Relaxed structures: FeSb2

The outermost plane of Sb on both faces of a (010) film of FeSb2 was replaced by P, As or Sn. The film has 12 atoms in its cell. They relaxed, at the in-plane lattice that an earlier step gave it.

A (010) film of FeSb2, about 13 Å thick, with Sn for the outermost Sb, spin-polarized, relaxed in PBEsol:
12
Lattice="3.1178 0 0 0 5.7727 0 0 0 24.6206" pbc="T T F"
Sn 1.559 4.028 6.718
Fe 0 0.026 7.549
Sb 1.559 1.744 8.46
Sb 0 4.64 9.782
Fe 1.559 2.882 10.714
Sb 0 1.112 11.646
Sb 1.559 3.998 12.975
Fe 0 5.769 13.907
Sb 1.559 1.753 14.838
Sb 0 4.631 16.16
Fe 1.559 2.912 17.072
Sn 0 1.141 17.902
